Monoclinic Mg3Co2Ga7 from first principles

The starting structure is Materials Project mp-571626.

VASP relaxed the atoms and the lattice in PBE, with PBE PAW potentials (Mg, Co, Ga_d), a 520 eV cutoff, Gaussian smearing of 0.1 eV and 4×4×3 k-points along the computed cell's own vectors. The spins are collinear and spin–orbit coupling is left out, so no moment has an orbital part. An atom's moment is the part within a sphere round it, so the atoms' moments needn't add up to the cell's.

Computing times, on virtual CPUs of a shared Intel Xeon server
Method | k-points | Work | Runs | Total CPU time
PBE (VASP) | 4×4×3 | 1 cell of 24 atoms, relaxed | 5 | 4.2 h
A total includes any relaxation, mostly from another method's geometry, and further runs for band edges, spin states, other properties or references, whose cells and meshes can differ.

The PBE formation energy is against the pure elements, each relaxed by the same method, and has no fitted corrections. In a test on known compounds, such values lay typically 0.05 eV per atom from measured enthalpies, and over 0.18 in one case of ten. It doesn't show whether the crystal is stable against other compounds.

Net spin moment of the 24-atom cell: PBE gives 0.00 μB
Formation energy: PBE gives −0.242 eV/atom
Volume: PBE gives 16.85 Å³ per atom

In PBE the state given has no atom with a moment of 0.1 μB or more, and no gap or one of under 0.1 eV. Its spins started with sizes of 2.5 μB on Co. The crystal was first relaxed from a start with parallel spins, and two other patterns of signs were then tried at that geometry. Both ended with much the same moments as the first. An order that wasn't tried may lie lower. The relaxation kept the symmetry of the atoms and their starting spins. Any distortions of under 0.02 Å were then averaged out.

The crystal is monoclinic, C2/c (No. 15), with a = 9.113 Å, b = 9.475 Å, c = 9.381 Å, β = 93.4°. These and the sites are of the conventional cell, and the computed one has 24 atoms.

Element | Site | Position | Spin moment in PBE (μB)
Mg | 8f | 0.3097, 0.0537, 0.1960 | 0.00
Mg | 4e | 0, 0.1473, 3/4 | 0.00
Co | 8f | 0.2421, 0.2741, 0.3545 | 0.00
Ga | 4e | 0, 0.2301, 1/4 | 0.00
Ga | 8f | 0.0637, 0.6310, 0.0188 | 0.00
Ga | 8f | 0.2230, 0.3329, 0.1018 | 0.00
Ga | 8f | 0.1238, 0.0676, 0.4745 | 0.00